Tetragonal MgCe6Sn from first principles

MgCe6Sn was derived from MgLa6Sn (P4/mmm) by replacing La by Ce.

How was it computed?
VASP relaxed the cell in PBEsol, with PBE PAW potentials (Mg, Sn_d, Ce), a 500 eV cutoff, Gaussian smearing of 0.1 eV. A copy was also relaxed with the machine-learned potential PET-OMat-S, r2SCAN (VASP) and MS0 (VASP).

Computing times, on virtual CPUs of a shared Intel Xeon server
Method | k-points | One run
PBEsol (VASP) | 8×8×4 | 8.4 min on 16 CPUs
r2SCAN (VASP) | 8×8×4 | 8.4 min on 16 CPUs
MS0 (VASP) | 8×8×4 | 27 min on 16 CPUs
PET-OMat-S | n/a | under 1 s on 1 CPU
One run is the wall time to compute the 8-atom cell from scratch, at fixed geometry with those k-points, plus any analysis of its bands, orbitals and charges, which differs between methods.

A machine-learned potential finds that this structure, once disturbed, distorts and gains at least 13 meV per atom. MS0 is the first meta-GGA “made simple”. The spins were started parallel, and another order may lie lower.

Where are the atoms?
The crystal is tetragonal (P4/mmm). Its primitive cell in fractional coordinates:
a, b, c = 4.691, 4.691, 9.355 Å; α, β, γ = 90°, 90°, 90°
Mg 0.5 0.5 0
Sn 0.5 0.5 0.5
Ce 0 0 0
Ce 0 0 0.5
Ce 0 0.5 0.2528
Ce 0 0.5 0.7472
Ce 0.5 0 0.2528
Ce 0.5 0 0.7472

What is known of its stability?
At 0 K, PET-OMat-S finds it unstable, with imaginary vibration in a supercell of 32 atoms (down to 38i cm⁻¹).

What does the calculation predict?
Property | Method and value
Formation energy (eV/atom) | PBEsol gives −0.093, PET-OMat-S gives −0.143
Spin moment per atom (μB) | PBEsol gives 0.51, r2SCAN gives 1.07, MS0 gives 1.02
Volume per atom (Å³) | PBEsol gives 25.73, PET-OMat-S gives 27.83
Bulk modulus (GPa) | PET-OMat-S gives 35

It has no band gap in PBEsol. LDA in the program GPAW has no result, as it didn't converge within the allowed steps. OFR2 in the program VASP has no result, as it failed a test of convergence.